Relaxed structures from a DFT study of interstitial As in GaN (P63mc)

They can include metastable forms and reference structures, such as a clean host or a free molecule. Learned potentials proposed many of the starting structures, and made any amorphous part.

A periodic cell (AsGa36N36, atomic moments summing to 0.7 μB), relaxed in r2SCAN:
73
Lattice="9.5516 0 0 4.7758 8.2719 0 0 0 10.3689" pbc="T T T"
Ga 6.457 1.827 0.03
Ga 8.028 4.523 0.029
Ga 4.802 4.595 0.014
Ga 9.572 7.347 0.013
As 9.004 2.095 1.115
N 3.135 1.837 1.95
N 6.276 1.818 2.023
N 4.765 4.604 1.956
N 11.121 4.595 1.96
N 7.942 4.662 2.023
N 6.345 7.397 1.953
N 9.536 7.357 1.962
N 12.721 7.366 1.965
Ga 4.712 0.909 2.604
Ga 3.174 3.679 2.579
Ga 6.356 3.68 2.595
Ga 4.768 6.442 2.582
Ga 11.128 6.44 2.575
Ga 7.936 6.481 2.601
Ga 1.663 0.883 2.736
Ga 7.791 0.837 2.804
Ga 9.547 3.865 2.817
N 9.595 1.856 2.863
N 4.773 0.908 4.546
N 3.199 3.683 4.527
N 6.367 3.683 4.544
N 4.785 6.43 4.531
N 11.144 6.446 4.525
N 7.974 6.451 4.545
N 1.675 0.878 4.708
N 7.893 0.879 4.729
N 9.563 3.779 4.748
Ga 9.567 1.843 5.086
Ga 3.243 1.867 5.202
Ga 6.311 1.867 5.209
Ga 4.784 4.598 5.195
Ga 7.91 4.644 5.211
Ga 11.212 4.644 5.209
Ga 6.382 7.299 5.202
Ga 12.739 7.292 5.206
Ga 9.559 7.356 5.206
N 3.274 1.871 7.122
N 6.341 1.866 7.127
N 7.923 4.609 7.13
N 11.223 4.622 7.125
N 6.39 7.259 7.123
N 12.755 7.279 7.123
N 9.601 1.812 7.185
N 4.793 4.589 7.151
N 9.569 7.345 7.165
Ga 1.748 0.83 7.563
Ga 7.903 0.865 7.584
Ga 9.574 3.761 7.578
Ga 4.811 0.915 7.827
Ga 3.214 3.678 7.809
Ga 6.375 3.673 7.815
Ga 4.792 6.413 7.808
Ga 7.984 6.408 7.832
Ga 11.164 6.427 7.823
N 1.829 0.798 9.504
N 7.921 0.851 9.498
Ga 9.747 1.752 9.461
N 9.611 3.768 9.495
N 4.838 0.916 9.768
N 3.209 3.669 9.757
N 6.39 3.671 9.759
N 4.804 6.438 9.755
N 7.996 6.389 9.771
N 11.173 6.43 9.765
Ga 3.224 1.82 10.358
Ga 11.144 4.574 10.352
Ga 6.409 7.353 10.361
Ga 12.764 7.388 10.356

A periodic cell (AsGa36N36, charge +3), relaxed in HSE06:
73
Lattice="9.5516 0 0 4.7758 8.2719 0 0 0 10.3689" pbc="T T T"
Ga 3.2 1.874 0.03
As 9.818 0.495 1.004
N 6.398 1.864 1.945
N 4.788 4.626 1.935
N 7.968 4.614 1.935
N 11.141 4.595 1.94
N 9.541 7.38 1.936
N 6.307 7.503 1.91
N 3.232 1.88 1.981
N 12.697 7.374 1.972
N 9.658 1.778 2.229
Ga 4.814 0.941 2.588
Ga 3.204 3.724 2.597
Ga 6.366 3.702 2.58
Ga 9.566 3.728 2.607
Ga 4.73 6.409 2.627
Ga 7.995 6.45 2.575
Ga 11.106 6.43 2.587
Ga 7.839 0.915 2.75
Ga 1.844 1.018 2.912
N 4.774 0.942 4.532
N 3.193 3.697 4.539
N 6.36 3.702 4.517
N 4.78 6.455 4.547
N 7.948 6.472 4.508
N 11.128 6.453 4.522
N 7.947 0.94 4.649
N 9.552 3.692 4.562
N 1.626 0.944 4.757
Ga 7.937 4.625 5.128
Ga 6.327 1.889 5.183
Ga 9.537 1.879 5.218
Ga 4.779 4.611 5.182
Ga 11.165 4.626 5.153
Ga 6.368 7.325 5.215
Ga 12.72 7.332 5.173
Ga 9.553 7.383 5.17
Ga 3.256 1.901 5.255
N 6.304 1.879 7.108
N 4.767 4.597 7.126
N 7.917 4.631 7.069
N 11.18 4.634 7.092
N 12.726 7.325 7.104
N 9.554 7.379 7.121
N 3.195 1.867 7.186
N 6.363 7.332 7.169
N 9.53 1.871 7.283
Ga 1.649 0.89 7.642
Ga 7.813 0.864 7.628
Ga 9.55 3.869 7.63
Ga 4.748 6.415 7.748
Ga 7.992 6.437 7.723
Ga 4.768 0.93 7.802
Ga 3.184 3.707 7.792
Ga 6.354 3.699 7.766
Ga 11.133 6.448 7.759
Ga 9.446 1.972 9.385
N 7.87 0.921 9.594
N 9.56 3.794 9.615
N 4.759 0.937 9.749
N 3.176 3.682 9.739
N 6.377 3.693 9.72
N 4.771 6.413 9.702
N 8.049 6.398 9.679
N 11.143 6.437 9.711
N 1.559 0.93 9.808
Ga 6.458 7.173 10.16
Ga 12.7 7.34 10.322
Ga 6.357 1.864 10.356
Ga 4.772 4.583 10.358
Ga 7.97 4.576 10.355
Ga 11.153 4.608 10.361
Ga 9.583 7.376 10.361

A periodic cell (AsGa36N36, charge +2, net moment 1 μB), relaxed in HSE06:
73
Lattice="9.5516 0 0 4.7758 8.2719 0 0 0 10.3689" pbc="T T T"
Ga 3.191 1.869 0.013
As 9.618 0.887 0.895
N 6.401 1.84 1.946
N 4.786 4.608 1.938
N 7.992 4.572 1.939
N 11.146 4.58 1.937
N 9.564 7.354 1.942
N 3.203 1.839 1.971
N 6.424 7.354 1.987
N 12.72 7.37 1.967
N 9.645 1.804 2.41
Ga 4.801 0.916 2.575
Ga 3.203 3.688 2.586
Ga 6.373 3.69 2.571
Ga 4.79 6.433 2.59
Ga 8.009 6.409 2.595
Ga 11.132 6.419 2.576
Ga 9.576 3.733 2.651
Ga 1.815 0.853 2.845
Ga 7.821 0.874 2.794
N 4.781 0.926 4.523
N 3.203 3.686 4.531
N 6.368 3.696 4.513
N 4.794 6.445 4.533
N 11.144 6.448 4.516
N 7.979 6.451 4.536
N 9.562 3.705 4.606
N 1.642 0.913 4.727
N 7.942 0.924 4.683
Ga 3.248 1.879 5.226
Ga 6.318 1.887 5.179
Ga 9.565 1.864 5.184
Ga 4.785 4.61 5.176
Ga 7.937 4.624 5.151
Ga 11.186 4.626 5.152
Ga 6.385 7.309 5.216
Ga 12.742 7.305 5.174
Ga 9.565 7.368 5.182
N 6.296 1.885 7.099
N 4.772 4.606 7.128
N 11.199 4.644 7.086
N 7.9 4.651 7.085
N 12.737 7.305 7.099
N 9.552 7.372 7.137
N 3.203 1.87 7.158
N 6.359 7.338 7.155
N 9.528 1.883 7.255
Ga 7.811 0.855 7.572
Ga 9.551 3.899 7.583
Ga 1.662 0.889 7.668
Ga 4.766 0.929 7.802
Ga 3.193 3.702 7.785
Ga 6.352 3.7 7.774
Ga 4.77 6.425 7.78
Ga 7.964 6.457 7.776
Ga 11.14 6.452 7.774
Ga 9.407 2.036 9.314
N 7.811 0.886 9.519
N 9.544 3.864 9.557
N 1.61 0.94 9.701
N 4.756 0.935 9.746
N 3.18 3.689 9.734
N 6.376 3.689 9.726
N 4.778 6.436 9.728
N 7.979 6.444 9.722
N 11.136 6.437 9.721
Ga 6.35 1.853 10.348
Ga 12.707 7.332 10.325
Ga 4.776 4.599 10.362
Ga 7.958 4.613 10.357
Ga 11.146 4.607 10.353
Ga 6.406 7.287 10.351
Ga 9.56 7.368 10.366

A periodic cell (AsGa36N36, charge +1), relaxed in HSE06:
73
Lattice="9.5516 0 0 4.7758 8.2719 0 0 0 10.3689" pbc="T T T"
Ga 3.157 1.828 0.011
Ga 9.518 1.869 0.017
Ga 11.251 4.579 0.021
Ga 6.373 7.349 0.003
Ga 12.753 7.339 0.007
Ga 9.577 7.421 0.034
Ga 6.314 1.713 0.061
Ga 4.746 4.6 0.078
As 7.749 3.758 0.605
N 3.154 1.81 1.963
N 6.292 1.782 2.033
N 9.547 1.809 2.006
N 4.726 4.566 2.025
N 11.08 4.559 1.971
N 6.345 7.31 1.958
N 9.496 7.303 1.973
N 12.71 7.331 1.954
N 7.808 4.527 2.296
Ga 1.579 0.884 2.589
Ga 4.71 0.873 2.637
Ga 7.927 0.895 2.609
Ga 3.134 3.637 2.615
Ga 4.741 6.412 2.614
Ga 11.119 6.414 2.579
Ga 9.551 3.615 2.72
Ga 7.905 6.422 2.65
Ga 6.191 3.579 2.822
N 1.594 0.907 4.534
N 11.143 6.434 4.516
N 4.754 0.919 4.577
N 7.931 0.902 4.559
N 3.188 3.652 4.556
N 4.753 6.413 4.561
N 7.946 6.425 4.619
N 6.334 3.651 4.725
N 9.55 3.664 4.653
Ga 3.163 1.825 5.219
Ga 9.54 1.773 5.162
Ga 7.947 4.59 5.242
Ga 11.183 4.615 5.154
Ga 12.723 7.342 5.197
Ga 6.321 7.36 5.165
Ga 9.573 7.356 5.159
Ga 6.351 1.795 5.26
Ga 4.737 4.596 5.26
N 9.536 1.756 7.089
N 11.234 4.631 7.07
N 12.732 7.34 7.15
N 6.289 7.391 7.098
N 9.61 7.395 7.087
N 3.167 1.833 7.172
N 6.372 1.843 7.2
N 4.79 4.592 7.197
N 8.009 4.632 7.328
Ga 9.736 3.566 7.552
Ga 7.938 6.654 7.585
Ga 1.571 0.923 7.819
Ga 4.773 0.932 7.804
Ga 7.949 0.894 7.8
Ga 3.201 3.672 7.82
Ga 6.352 3.664 7.845
Ga 4.76 6.426 7.807
Ga 11.152 6.434 7.776
N 9.939 3.583 9.444
Ga 8.607 4.998 9.392
N 8.014 6.753 9.52
N 4.746 0.921 9.743
N 7.944 0.886 9.74
N 11.133 6.423 9.747
N 1.557 0.913 9.761
N 6.202 3.561 9.828
N 3.24 3.663 9.761
N 4.793 6.411 9.759

A periodic cell (AsGa36N36, net moment 1 μB), relaxed in HSE06:
73
Lattice="9.5516 0 0 4.7758 8.2719 0 0 0 10.3689" pbc="T T T"
Ga 4.789 4.599 0.002
As 9.206 1.645 1.534
N 3.216 1.826 1.886
N 6.229 1.824 1.914
N 4.774 4.59 1.944
N 7.97 4.566 1.941
N 11.153 4.623 1.885
N 12.661 7.236 1.915
N 9.517 7.327 1.933
N 6.351 7.371 1.941
Ga 3.153 3.654 2.55
Ga 4.723 0.893 2.564
Ga 6.356 3.65 2.568
Ga 4.752 6.429 2.57
Ga 7.924 6.409 2.558
Ga 11.101 6.395 2.563
Ga 7.565 0.689 2.707
Ga 1.869 0.82 2.784
Ga 9.608 3.96 2.783
N 10.119 2.159 2.952
N 4.798 0.909 4.512
N 3.182 3.671 4.506
N 6.362 3.677 4.518
N 4.777 6.423 4.519
N 7.959 6.43 4.504
N 11.15 6.452 4.512
N 7.92 0.893 4.57
N 1.74 0.809 4.722
N 9.535 3.853 4.721
Ga 9.611 1.868 4.923
Ga 3.256 1.855 5.203
Ga 6.354 1.854 5.176
Ga 4.768 4.587 5.159
Ga 7.899 4.641 5.212
Ga 11.198 4.644 5.203
Ga 6.38 7.271 5.215
Ga 9.544 7.345 5.161
Ga 12.746 7.328 5.176
N 9.565 1.84 7.062
N 3.243 1.866 7.122
N 6.35 1.851 7.102
N 4.779 4.592 7.119
N 7.909 4.619 7.135
N 11.202 4.625 7.122
N 6.368 7.288 7.137
N 9.543 7.342 7.115
N 12.742 7.322 7.102
Ga 1.649 0.888 7.575
Ga 7.943 0.903 7.624
Ga 9.557 3.733 7.574
Ga 4.791 0.906 7.763
Ga 3.202 3.682 7.779
Ga 6.358 3.674 7.776
Ga 4.773 6.418 7.777
Ga 7.961 6.428 7.802
Ga 11.144 6.446 7.763
N 1.699 0.882 9.528
N 9.577 3.781 9.527
N 7.932 0.899 9.57
N 4.797 0.905 9.7
Ga 9.636 1.882 9.687
N 3.2 3.681 9.726
N 6.379 3.672 9.727
N 4.782 6.439 9.728
N 7.956 6.427 9.745
N 11.146 6.453 9.7
Ga 3.202 1.826 10.308
Ga 6.381 1.825 10.325
Ga 7.995 4.569 10.336
Ga 11.145 4.611 10.307
Ga 9.552 7.349 10.348
Ga 6.366 7.391 10.336
Ga 12.735 7.366 10.325

A periodic cell (AsGa36N36, charge -1), relaxed in HSE06:
73
Lattice="9.5516 0 0 4.7758 8.2719 0 0 0 10.3689" pbc="T T T"
Ga 8.024 4.521 0.005
Ga 4.795 4.592 0.007
As 9.113 1.827 1.531
N 3.205 1.816 1.876
N 6.204 1.805 1.926
N 4.764 4.578 1.948
N 11.137 4.63 1.877
N 12.651 7.22 1.916
N 9.512 7.334 1.939
N 6.332 7.377 1.938
N 7.935 4.646 1.97
Ga 3.125 3.642 2.542
Ga 4.706 0.893 2.57
Ga 6.367 3.641 2.558
Ga 4.746 6.425 2.561
Ga 7.906 6.449 2.577
Ga 11.09 6.395 2.561
Ga 7.614 0.692 2.671
Ga 1.805 0.835 2.744
Ga 9.578 3.959 2.777
N 10.17 2.201 2.977
N 4.799 0.906 4.52
N 3.175 3.668 4.503
N 6.359 3.674 4.517
N 4.776 6.417 4.517
N 7.957 6.441 4.523
N 11.148 6.457 4.513
N 7.925 0.888 4.554
N 1.746 0.795 4.721
N 9.517 3.878 4.736
Ga 9.622 1.878 4.886
Ga 3.248 1.846 5.192
Ga 6.364 1.849 5.163
Ga 4.763 4.579 5.151
Ga 11.188 4.644 5.196
Ga 7.887 4.65 5.219
Ga 6.376 7.273 5.219
Ga 9.543 7.345 5.17
Ga 12.748 7.332 5.168
N 9.573 1.833 7.037
N 6.355 1.849 7.094
N 3.25 1.863 7.116
N 4.782 4.586 7.115
N 7.907 4.615 7.142
N 11.209 4.624 7.115
N 6.37 7.278 7.142
N 9.546 7.337 7.124
N 12.746 7.318 7.097
Ga 1.651 0.885 7.567
Ga 7.956 0.907 7.616
Ga 9.562 3.717 7.572
Ga 4.8 0.905 7.765
Ga 3.205 3.678 7.775
Ga 6.362 3.668 7.783
Ga 4.774 6.412 7.779
Ga 7.963 6.418 7.82
Ga 11.15 6.442 7.768
N 1.731 0.862 9.51
N 7.935 0.889 9.547
N 9.6 3.757 9.503
N 4.814 0.901 9.699
N 3.208 3.676 9.721
N 6.385 3.666 9.732
N 4.786 6.431 9.728
N 11.157 6.45 9.703
Ga 9.667 1.836 9.766
N 7.966 6.405 9.758
Ga 3.216 1.818 10.305
Ga 6.409 1.821 10.343
Ga 11.145 4.602 10.302
Ga 6.371 7.384 10.343
Ga 12.75 7.379 10.335
Ga 9.556 7.342 10.352

A periodic cell (AsGa36N36, charge -3), relaxed in HSE06:
73
Lattice="9.5516 0 0 4.7758 8.2719 0 0 0 10.3689" pbc="T T T"
Ga 6.363 1.802 0.022
Ga 4.76 4.569 0.038
Ga 6.351 7.337 0.032
Ga 9.55 7.337 0.013
Ga 3.096 1.817 0.095
Ga 11.075 4.504 0.109
N 10.358 2.23 1.53
As 8.969 0.288 1.802
N 12.732 6.871 1.784
N 6.238 1.913 1.94
N 7.995 4.618 1.885
N 3.312 1.798 2.022
N 4.801 4.551 1.973
N 11.111 4.61 2.044
N 6.594 7.231 1.961
N 9.639 7.354 1.966
Ga 1.674 0.875 2.57
Ga 4.831 0.895 2.623
Ga 9.487 3.521 2.619
Ga 3.154 3.656 2.575
Ga 6.403 3.723 2.582
Ga 4.889 6.367 2.596
Ga 8.114 6.374 2.587
Ga 11.162 6.395 2.625
Ga 7.86 1.722 3.03
N 1.597 0.925 4.553
N 4.766 0.911 4.585
N 3.198 3.682 4.555
N 6.343 3.711 4.583
N 4.783 6.43 4.554
N 8 6.419 4.556
N 11.156 6.454 4.582
N 9.617 3.73 4.654
N 7.865 0.939 4.843
Ga 6.388 7.348 5.136
Ga 3.176 1.849 5.178
Ga 9.548 1.863 5.182
Ga 4.762 4.605 5.205
Ga 7.978 4.578 5.185
Ga 11.184 4.62 5.207
Ga 9.568 7.354 5.213
Ga 12.74 7.356 5.187
Ga 6.275 1.886 5.29
N 3.178 1.841 7.13
N 9.557 1.824 7.136
N 7.932 4.587 7.136
N 6.371 7.32 7.083
N 12.73 7.303 7.147
N 6.286 1.864 7.197
N 4.75 4.575 7.155
N 11.163 4.585 7.154
N 9.546 7.352 7.155
Ga 1.598 0.884 7.729
Ga 7.917 0.91 7.686
Ga 9.547 3.674 7.741
Ga 4.733 0.912 7.841
Ga 3.167 3.66 7.833
Ga 6.346 3.685 7.819
Ga 4.786 6.414 7.761
Ga 7.953 6.424 7.779
Ga 11.128 6.404 7.796
N 1.634 0.839 9.623
N 7.874 0.887 9.587
N 9.511 3.675 9.644
N 6.352 3.663 9.747
N 4.805 6.369 9.681
N 7.958 6.431 9.703
N 11.088 6.36 9.713
N 4.732 0.909 9.767
N 3.158 3.652 9.779
Ga 9.566 1.777 10.25
Ga 7.962 4.592 10.34
Ga 12.719 7.268 10.26

A periodic cell (AsGa36N36, charge -2, net moment 1 μB), relaxed in HSE06:
73
Lattice="9.5516 0 0 4.7758 8.2719 0 0 0 10.3689" pbc="T T T"
Ga 6.369 1.808 0.014
Ga 4.759 4.583 0.02
Ga 6.366 7.333 0.024
Ga 9.558 7.331 0.008
Ga 3.135 1.815 0.069
Ga 11.101 4.537 0.072
N 10.305 2.231 1.618
As 9.018 0.331 1.817
N 12.743 6.93 1.787
N 6.22 1.919 1.946
N 7.996 4.561 1.929
N 3.303 1.8 2
N 4.784 4.562 1.958
N 11.148 4.647 2.009
N 6.58 7.214 1.954
N 9.625 7.346 1.964
Ga 1.698 0.87 2.595
Ga 4.806 0.887 2.624
Ga 9.578 3.624 2.598
Ga 3.158 3.651 2.566
Ga 6.355 3.735 2.584
Ga 4.877 6.369 2.6
Ga 8.102 6.36 2.594
Ga 11.176 6.425 2.618
Ga 7.77 1.636 3.023
N 3.188 3.672 4.544
N 1.605 0.911 4.564
N 4.764 0.905 4.583
N 6.341 3.695 4.57
N 9.581 3.682 4.59
N 4.78 6.428 4.554
N 7.997 6.406 4.557
N 11.15 6.444 4.573
N 7.861 0.962 4.828
Ga 3.177 1.842 5.189
Ga 9.564 1.836 5.206
Ga 4.753 4.601 5.202
Ga 7.965 4.571 5.187
Ga 11.164 4.6 5.182
Ga 6.389 7.335 5.152
Ga 9.562 7.347 5.214
Ga 12.736 7.354 5.183
Ga 6.257 1.886 5.313
N 3.179 1.836 7.137
N 9.558 1.821 7.145
N 4.75 4.576 7.15
N 7.936 4.577 7.133
N 11.147 4.577 7.128
N 6.374 7.319 7.098
N 12.728 7.314 7.136
N 6.289 1.863 7.209
N 9.542 7.348 7.153
Ga 1.601 0.882 7.745
Ga 7.918 0.911 7.706
Ga 4.735 0.905 7.839
Ga 3.163 3.659 7.814
Ga 6.345 3.687 7.822
Ga 9.545 3.67 7.754
Ga 4.782 6.418 7.757
Ga 7.956 6.414 7.783
Ga 11.128 6.403 7.776
N 1.64 0.853 9.649
N 7.891 0.9 9.607
N 9.527 3.681 9.661
N 4.805 6.387 9.68
N 7.967 6.415 9.715
N 11.102 6.374 9.696
N 4.75 0.903 9.766
N 3.164 3.653 9.762
N 6.356 3.668 9.754
Ga 9.585 1.799 10.272
Ga 12.722 7.286 10.26
Ga 7.967 4.58 10.357

A periodic cell (AsGa36N36, charge +3), relaxed in DD-RSH-CAM:
73
Lattice="9.5516 0 0 4.7758 8.2719 0 0 0 10.3689" pbc="T T T"
Ga 3.2 1.875 0.034
As 0.302 0.495 1.01
N 6.403 1.863 1.945
N 4.79 4.627 1.936
N 7.967 4.614 1.935
N 11.141 4.594 1.943
N 9.538 7.382 1.936
N 6.291 7.524 1.902
N 3.238 1.882 1.986
N 12.689 7.369 1.979
N 9.671 1.773 2.233
Ga 4.819 0.943 2.587
Ga 3.206 3.725 2.597
Ga 6.366 3.701 2.578
Ga 9.568 3.729 2.608
Ga 4.72 6.41 2.628
Ga 8.001 6.448 2.574
Ga 11.102 6.428 2.587
Ga 7.848 0.91 2.744
Ga 1.849 1.028 2.92
N 4.773 0.942 4.533
N 3.192 3.698 4.541
N 6.36 3.703 4.515
N 4.781 6.455 4.55
N 7.945 6.474 4.508
N 11.126 6.451 4.524
N 7.948 0.941 4.648
N 9.552 3.692 4.565
N 1.628 0.945 4.766
Ga 7.935 4.624 5.127
Ga 6.327 1.889 5.179
Ga 9.535 1.879 5.218
Ga 4.779 4.608 5.18
Ga 11.164 4.626 5.155
Ga 6.366 7.326 5.218
Ga 12.717 7.332 5.169
Ga 9.553 7.383 5.168
Ga 3.258 1.903 5.259
N 6.299 1.88 7.103
N 4.766 4.595 7.125
N 7.918 4.628 7.069
N 11.178 4.633 7.095
N 12.724 7.324 7.099
N 9.555 7.378 7.121
N 3.195 1.867 7.191
N 6.364 7.329 7.175
N 9.528 1.869 7.293
Ga 1.647 0.891 7.63
Ga 7.805 0.863 7.624
Ga 9.55 3.865 7.636
Ga 4.743 6.412 7.743
Ga 7.996 6.433 7.721
Ga 4.768 0.93 7.802
Ga 3.183 3.707 7.793
Ga 6.353 3.699 7.763
Ga 11.137 6.448 7.761
Ga 9.436 1.963 9.389
N 7.856 0.923 9.578
N 9.56 3.791 9.618
N 3.175 3.681 9.741
N 6.375 3.694 9.72
N 4.768 6.408 9.694
N 8.053 6.396 9.679
N 11.152 6.442 9.717
N 1.553 0.93 9.823
N 4.755 0.937 9.751
Ga 6.454 7.168 10.135
Ga 12.713 7.359 10.327
Ga 6.356 1.863 10.351
Ga 4.771 4.584 10.356
Ga 7.971 4.573 10.352
Ga 11.153 4.611 10.361
Ga 9.587 7.375 10.36

A periodic cell (AsGa36N36, charge +2, net moment 1 μB), relaxed in DD-RSH-CAM:
73
Lattice="9.5516 0 0 4.7758 8.2719 0 0 0 10.3689" pbc="T T T"
Ga 3.191 1.87 0.013
As 9.622 0.891 0.895
N 6.401 1.839 1.948
N 4.786 4.608 1.938
N 7.992 4.57 1.94
N 11.145 4.577 1.937
N 9.564 7.353 1.943
N 3.202 1.839 1.972
N 6.423 7.357 1.989
N 12.719 7.37 1.969
N 9.646 1.794 2.409
Ga 4.801 0.916 2.574
Ga 3.203 3.688 2.585
Ga 6.373 3.689 2.569
Ga 9.576 3.728 2.649
Ga 4.789 6.434 2.59
Ga 8.009 6.408 2.593
Ga 11.132 6.418 2.574
Ga 1.817 0.852 2.85
Ga 7.82 0.873 2.797
N 4.781 0.925 4.523
N 3.204 3.686 4.531
N 6.369 3.696 4.512
N 4.794 6.445 4.534
N 11.144 6.448 4.516
N 7.979 6.451 4.536
N 9.562 3.703 4.606
N 1.643 0.913 4.732
N 7.942 0.924 4.687
Ga 7.937 4.623 5.149
Ga 3.248 1.879 5.227
Ga 6.317 1.887 5.18
Ga 9.565 1.862 5.185
Ga 4.785 4.609 5.174
Ga 11.186 4.626 5.151
Ga 6.385 7.308 5.218
Ga 12.741 7.304 5.175
Ga 9.565 7.367 5.181
N 6.295 1.885 7.099
N 4.772 4.606 7.128
N 11.2 4.646 7.084
N 7.899 4.652 7.083
N 12.736 7.305 7.1
N 9.551 7.371 7.138
N 3.203 1.87 7.16
N 6.359 7.338 7.156
N 9.528 1.884 7.26
Ga 7.812 0.855 7.571
Ga 9.552 3.902 7.579
Ga 1.662 0.889 7.668
Ga 4.766 0.93 7.801
Ga 3.193 3.703 7.784
Ga 6.352 3.7 7.772
Ga 4.77 6.425 7.778
Ga 7.963 6.457 7.776
Ga 11.141 6.452 7.774
Ga 9.408 2.039 9.308
N 7.815 0.889 9.518
N 9.544 3.867 9.552
N 1.604 0.945 9.707
N 4.756 0.936 9.748
N 3.18 3.69 9.734
N 6.377 3.689 9.726
N 4.778 6.434 9.727
N 7.977 6.446 9.723
N 11.138 6.44 9.723
Ga 6.351 1.853 10.346
Ga 12.711 7.334 10.325
Ga 4.776 4.598 10.36
Ga 7.959 4.614 10.354
Ga 11.145 4.608 10.351
Ga 6.402 7.288 10.35
Ga 9.559 7.368 10.365

A periodic cell (AsGa36N36, charge +1), relaxed in DD-RSH-CAM:
73
Lattice="9.5516 0 0 4.7758 8.2719 0 0 0 10.3689" pbc="T T T"
Ga 3.158 1.828 0.011
Ga 9.514 1.873 0.017
Ga 11.248 4.576 0.018
Ga 12.751 7.338 0.005
Ga 6.373 7.351 -0.001
Ga 9.575 7.423 0.031
Ga 6.321 1.718 0.063
Ga 4.746 4.6 0.078
As 7.744 3.768 0.613
N 3.154 1.809 1.964
N 6.292 1.782 2.036
N 9.548 1.806 2.008
N 4.726 4.565 2.026
N 11.079 4.557 1.972
N 6.346 7.308 1.957
N 9.494 7.302 1.973
N 12.709 7.33 1.954
N 7.804 4.519 2.301
Ga 1.58 0.882 2.588
Ga 4.71 0.872 2.637
Ga 7.927 0.895 2.61
Ga 3.134 3.636 2.614
Ga 4.741 6.411 2.613
Ga 11.118 6.412 2.577
Ga 9.552 3.611 2.721
Ga 7.904 6.419 2.65
Ga 6.188 3.576 2.827
N 1.595 0.906 4.534
N 11.144 6.434 4.515
N 4.754 0.919 4.577
N 7.931 0.901 4.561
N 3.188 3.651 4.556
N 4.753 6.412 4.561
N 7.946 6.424 4.621
N 6.333 3.65 4.729
N 9.55 3.663 4.656
Ga 3.164 1.825 5.219
Ga 9.541 1.772 5.162
Ga 7.946 4.589 5.241
Ga 11.184 4.615 5.153
Ga 12.723 7.34 5.196
Ga 6.32 7.36 5.164
Ga 9.573 7.356 5.157
Ga 6.351 1.794 5.261
Ga 4.736 4.596 5.261
N 9.536 1.755 7.088
N 11.235 4.631 7.067
N 12.732 7.34 7.149
N 6.288 7.393 7.097
N 9.611 7.396 7.085
N 3.167 1.833 7.174
N 6.373 1.843 7.203
N 4.79 4.592 7.2
N 8.012 4.635 7.333
Ga 9.738 3.566 7.548
Ga 7.937 6.657 7.58
Ga 1.57 0.924 7.82
Ga 4.774 0.932 7.805
Ga 7.95 0.894 7.798
Ga 3.2 3.673 7.82
Ga 6.353 3.665 7.845
Ga 4.761 6.427 7.806
Ga 11.153 6.434 7.773
N 9.935 3.585 9.439
Ga 8.608 5 9.382
N 8.016 6.756 9.513
N 4.752 0.926 9.746
N 7.945 0.884 9.739
N 11.129 6.421 9.746
N 1.555 0.916 9.764
N 6.209 3.565 9.836
N 3.24 3.664 9.762
N 4.794 6.412 9.76

A periodic cell (AsGa36N36, net moment 1 μB), relaxed in DD-RSH-CAM:
73
Lattice="9.5516 0 0 4.7758 8.2719 0 0 0 10.3689" pbc="T T T"
Ga 4.788 4.599 0.001
As 9.208 1.646 1.532
N 3.211 1.824 1.888
N 6.229 1.823 1.914
N 4.774 4.589 1.944
N 7.97 4.568 1.945
N 11.149 4.62 1.887
N 12.66 7.235 1.915
N 9.519 7.328 1.936
N 6.353 7.37 1.943
Ga 3.152 3.653 2.549
Ga 4.721 0.897 2.56
Ga 6.355 3.65 2.567
Ga 4.752 6.429 2.568
Ga 7.926 6.41 2.559
Ga 11.103 6.392 2.56
Ga 7.57 0.691 2.703
Ga 1.865 0.82 2.785
Ga 9.607 3.956 2.785
N 10.115 2.156 2.95
N 4.8 0.909 4.511
N 3.183 3.672 4.507
N 6.364 3.677 4.519
N 4.779 6.424 4.519
N 7.961 6.431 4.506
N 11.151 6.455 4.511
N 7.922 0.894 4.569
N 1.74 0.812 4.725
N 9.537 3.852 4.724
Ga 9.612 1.869 4.921
Ga 3.258 1.855 5.203
Ga 6.356 1.855 5.175
Ga 4.769 4.588 5.156
Ga 7.9 4.642 5.212
Ga 11.199 4.646 5.203
Ga 6.381 7.272 5.213
Ga 9.546 7.346 5.161
Ga 12.748 7.329 5.175
N 9.566 1.841 7.073
N 3.244 1.866 7.121
N 6.348 1.852 7.102
N 4.779 4.592 7.118
N 7.908 4.62 7.135
N 11.202 4.625 7.121
N 6.368 7.287 7.136
N 9.543 7.342 7.117
N 12.742 7.32 7.101
Ga 1.653 0.885 7.577
Ga 7.938 0.901 7.619
Ga 9.557 3.738 7.576
Ga 4.791 0.906 7.763
Ga 3.204 3.683 7.777
Ga 6.357 3.675 7.775
Ga 4.773 6.418 7.776
Ga 7.961 6.428 7.803
Ga 11.144 6.445 7.764
N 1.697 0.883 9.528
N 9.576 3.779 9.526
N 7.93 0.898 9.563
N 4.795 0.906 9.701
Ga 9.631 1.879 9.69
N 3.199 3.681 9.725
N 6.378 3.672 9.728
N 4.781 6.439 9.729
N 7.956 6.427 9.747
N 11.146 6.451 9.702
Ga 3.199 1.826 10.308
Ga 6.382 1.824 10.323
Ga 7.994 4.567 10.336
Ga 11.144 4.608 10.307
Ga 9.552 7.349 10.348
Ga 6.364 7.391 10.336
Ga 12.735 7.367 10.323
